Relaxed structures: WSiC2

The amount of Bi in WSiC2 was varied, by putting it in place of one Si atom in cells of 72, 32 and 16 atoms. In each cell the atoms and the lattice relaxed.

WSiC2 (P63mc), relaxed in LDA:
{"group": "P6_3mc", "cell": {"a": 3.068, "c": 11.115}, "sites": [["C", "2a", 0, 0, 0.0157], ["C", "2b", "1/3", "2/3", 0.2405], ["Si", "2a", 0, 0, 0.1895], ["W", "2b", "1/3", "2/3", 0.4303]]}

Bi substituting for Si in WSiC2 (P63mc), 5.56% Bi, relaxed in LDA:
{"group": "P3m1", "cell": {"a": 9.239, "c": 11.196}, "sites": [["Bi", "1a", 0, 0, 0.67], ["C", "1a", 0, 0, 0.0198], ["C", "1a", 0, 0, 0.4589], ["C", "1b", "1/3", "2/3", 0.016], ["C", "1b", "1/3", "2/3", 0.5192], ["C", "1c", "2/3", "1/3", 0.0163], ["C", "1c", "2/3", "1/3", 0.5215], ["C", "3d", 0.1111, 0.5556, 0.2395], ["C", "3d", 0.1117, 0.2235, 0.2377], ["C", "3d", 0.2218, 0.4437, 0.7419], ["C", "3d", 0.2507, 0.1253, 0.7535], ["C", "3d", 0.4444, 0.2222, 0.2401], ["C", "3d", 0.556, 0.112, 0.744], ["C", "6e", 0.0014, 0.335, 0.0161], ["C", "6e", 0.3376, 0.0051, 0.5185], ["Si", "1a", 0, 0, 0.1878], ["Si", "1b", "1/3", "2/3", 0.1901], ["Si", "1b", "1/3", "2/3", 0.6899], ["Si", "1c", "2/3", "1/3", 0.1917], ["Si", "1c", "2/3", "1/3", 0.6917], ["Si", "6e", 0.3343, 0.0006, 0.1898], ["Si", "6e", 0.3393, 0.0004, 0.6893], ["W", "3d", 0.1144, 0.5572, 0.4291], ["W", "3d", 0.121, 0.2421, 0.4242], ["W", "3d", 0.223, 0.4459, 0.9306], ["W", "3d", 0.2235, 0.1117, 0.9341], ["W", "3d", 0.4481, 0.2241, 0.4307], ["W", "3d", 0.5554, 0.1108, 0.9321]]}

Bi substituting for Si in WSiC2 (P63mc), 12.5% Bi, relaxed in LDA:
{"group": "P3m1", "cell": {"a": 6.197, "c": 11.281}, "sites": [["Bi", "1a", 0, 0, 0.6674], ["C", "1a", 0, 0, 0.0196], ["C", "1a", 0, 0, 0.4566], ["C", "1b", "1/3", "2/3", 0.7446], ["C", "1c", "2/3", "1/3", 0.2394], ["C", "3d", 0.0067, 0.5034, 0.0172], ["C", "3d", 0.167, 0.334, 0.2372], ["C", "3d", 0.3662, 0.1831, 0.7569], ["C", "3d", 0.5044, 0.0087, 0.5228], ["Si", "1a", 0, 0, 0.1872], ["Si", "3d", 0.0006, 0.5003, 0.6916], ["Si", "3d", 0.5006, 0.0012, 0.1909], ["W", "1b", "1/3", "2/3", 0.9335], ["W", "1c", "2/3", "1/3", 0.431], ["W", "3d", 0.1806, 0.3612, 0.4237], ["W", "3d", 0.3368, 0.1684, 0.9358]]}

Bi substituting for Si in WSiC2 (P63mc), 25% Bi, relaxed in LDA:
16
Lattice="3.1213 0 0 -1.5606 2.7031 0 0 0 23.5481" pbc="T T T"
Si 0 0 1.805
C 0 1.802 2.368
W 0 1.802 4.478
C 0 0 5.31
Bi 0 0 8.166
C 1.561 0.901 9.629
W 1.561 0.901 11.516
C 0 0 12.434
Si 0 0 14.338
C 0 1.802 14.914
W 0 1.802 17.014
C 0 0 17.911
Si 0 0 19.854
C 1.561 0.901 20.411
W 1.561 0.901 22.513
C 0 0 23.431
